Cubic Ti4NiPt3Ge4 from first principles

Ti4NiPt3Ge4 was modelled from TiPtGe (F-43m) by replacing 25% of the Pt by Ni in an ordered pattern.

Method
We optimised the atoms and lattice with plane-wave PBEsol in VASP, keeping the symmetry.

Computing times, on virtual CPUs of a shared Intel Xeon server
Method | k-points | One run
PBEsol (VASP) | 4×4×4 | 1.7 min on 1 CPU
One run is the wall time to compute the 12-atom cell from scratch, at fixed geometry with those k-points, plus any analysis of its bands, orbitals and charges, which differs between methods.

The properties listed below are for a state with no moment on Ni. Spin-orbit coupling is left out of the properties listed below, though the crystal holds Pt. The thermal expansion is from quasi-harmonic theory to first order, for the perfect crystal. Against 85 measured crystals, PBEsol's mean coefficient was typically 8% off in insulators and 12% in metals, mostly too low, and one time in ten a quarter off or more. The phonons were computed in supercells, with k-meshes of their own.

Structure
data_Ti4NiPt3Ge4
_symmetry_space_group_name_H-M 'P-43m'
_symmetry_Int_Tables_number 215
_cell_length_a 5.843
_cell_length_b 5.843
_cell_length_c 5.843
_cell_angle_alpha 90
_cell_angle_beta 90
_cell_angle_gamma 90
loop_
_atom_site_label
_atom_site_fract_x
_atom_site_fract_y
_atom_site_fract_z
Ti1 0.2428 0.2428 0.2428
Ge1 0.2426 0.2426 0.7574
Ni1 0 0 0
Pt1 0 0.5 0.5

Properties
Property | PBEsol
Band gap (eV) | 0.72
Formation energy (eV/atom) | −0.844
Volume per atom (Å³) | 16.62
Mean linear thermal expansion coefficient at 300 K (10⁻⁶/K) | 7.27

In PBEsol the gap is direct in this ordered cell; the valence edge is mainly Ti d; the conduction edge is mainly Ti d, Ni d and Pt d.

Stability
At 0 K, PBEsol finds no imaginary vibration at the zone centre. Its PBEsol energy of mixing from TiPtGe and TiNiGe in the F-43m structure is +14 meV/atom.